Relaxed structures: In2BiSbO8

In In2BiSbO8, every In atom was replaced by Al, Ga or Tl. Each began in the structure of In2BiSbO8, and the atoms and the lattice relaxed within its symmetry.

In2BiSbO8 (Immm), relaxed in MS1 (VASP):
{"group": "Immm", "cell": {"a": 6.581, "b": 6.766, "c": 7.049}, "sites": [["Bi", "2b", 0, 0.5, 0.5], ["In", "4f", 0.2471, 0.5, 0], ["O", "4g", 0, 0.294, 0], ["O", "4h", 0, 0.1974, 0.5], ["O", "8m", 0.2363, 0, 0.1865], ["Sb", "2a", 0, 0, 0]]}

Al2BiSbO8 (Immm), relaxed in PBEsol (VASP):
{"group": "Immm", "cell": {"a": 6.209, "b": 6.385, "c": 6.512}, "sites": [["Al", "4f", 0.2484, 0.5, 0], ["Bi", "2b", 0, 0.5, 0.5], ["O", "4g", 0, 0.3126, 0], ["O", "4h", 0, 0.1797, 0.5], ["O", "8m", 0.2383, 0, 0.207], ["Sb", "2a", 0, 0, 0]]}

Al2BiSbO8 (Immm), relaxed in MS1 (VASP):
{"group": "Immm", "cell": {"a": 6.21, "b": 6.403, "c": 6.533}, "sites": [["Al", "4f", 0.2482, 0.5, 0], ["Bi", "2b", 0, 0.5, 0.5], ["O", "4g", 0, 0.3122, 0], ["O", "4h", 0, 0.1795, 0.5], ["O", "8m", 0.2376, 0, 0.2069], ["Sb", "2a", 0, 0, 0]]}

Ga2BiSbO8 (Immm), relaxed in PBEsol (VASP):
{"group": "Immm", "cell": {"a": 6.315, "b": 6.481, "c": 6.664}, "sites": [["Bi", "2b", 0, 0.5, 0.5], ["Ga", "4f", 0.2479, 0.5, 0], ["O", "4g", 0, 0.3087, 0], ["O", "4h", 0, 0.1837, 0.5], ["O", "8m", 0.238, 0, 0.2001], ["Sb", "2a", 0, 0, 0]]}

Ga2BiSbO8 (Immm), relaxed in MS1 (VASP):
{"group": "Immm", "cell": {"a": 6.315, "b": 6.509, "c": 6.706}, "sites": [["Bi", "2b", 0, 0.5, 0.5], ["Ga", "4f", 0.249, 0.5, 0], ["O", "4g", 0, 0.3082, 0], ["O", "4h", 0, 0.1839, 0.5], ["O", "8m", 0.2374, 0, 0.1995], ["Sb", "2a", 0, 0, 0]]}

Tl2BiSbO8 (Immm), relaxed in PBEsol (VASP):
{"group": "Immm", "cell": {"a": 6.646, "b": 6.907, "c": 7.233}, "sites": [["Bi", "2b", 0, 0.5, 0.5], ["O", "4g", 0, 0.2891, 0], ["O", "4h", 0, 0.203, 0.5], ["O", "8m", 0.2365, 0, 0.1802], ["Sb", "2a", 0, 0, 0], ["Tl", "4f", 0.2475, 0.5, 0]]}

Tl2BiSbO8 (Immm), relaxed in MS1 (VASP):
{"group": "Immm", "cell": {"a": 6.644, "b": 6.951, "c": 7.318}, "sites": [["Bi", "2b", 0, 0.5, 0.5], ["O", "4g", 0, 0.2883, 0], ["O", "4h", 0, 0.2032, 0.5], ["O", "8m", 0.2357, 0, 0.1789], ["Sb", "2a", 0, 0, 0], ["Tl", "4f", 0.2473, 0.5, 0]]}

Ga2BiSbO8 (Immm), held on the lattice of In2BiSbO8, relaxed in r2SCAN (VASP):
{"group": "Immm", "cell": {"a": 6.551, "b": 6.728, "c": 7.003}, "sites": [["Bi", "2b", 0, 0.5, 0.5], ["Ga", "4f", 0.2486, 0.5, 0], ["O", "4g", 0, 0.3088, 0], ["O", "4h", 0, 0.183, 0.5], ["O", "8m", 0.236, 0, 0.1927], ["Sb", "2a", 0, 0, 0]]}

Ga2BiSbO8 (Immm), held on the lattice of In2BiSbO8, relaxed in PBEsol (VASP):
{"group": "Immm", "cell": {"a": 6.568, "b": 6.733, "c": 7.011}, "sites": [["Bi", "2b", 0, 0.5, 0.5], ["Ga", "4f", 0.2484, 0.5, 0], ["O", "4g", 0, 0.3101, 0], ["O", "4h", 0, 0.1817, 0.5], ["O", "8m", 0.2368, 0, 0.1932], ["Sb", "2a", 0, 0, 0]]}

Ga2BiSbO8 (Immm), held on the lattice of In2BiSbO8, relaxed in MS1 (VASP):
{"group": "Immm", "cell": {"a": 6.581, "b": 6.766, "c": 7.05}, "sites": [["Bi", "2b", 0, 0.5, 0.5], ["Ga", "4f", 0.2496, 0.5, 0], ["O", "4g", 0, 0.31, 0], ["O", "4h", 0, 0.1815, 0.5], ["O", "8m", 0.2361, 0, 0.1926], ["Sb", "2a", 0, 0, 0]]}
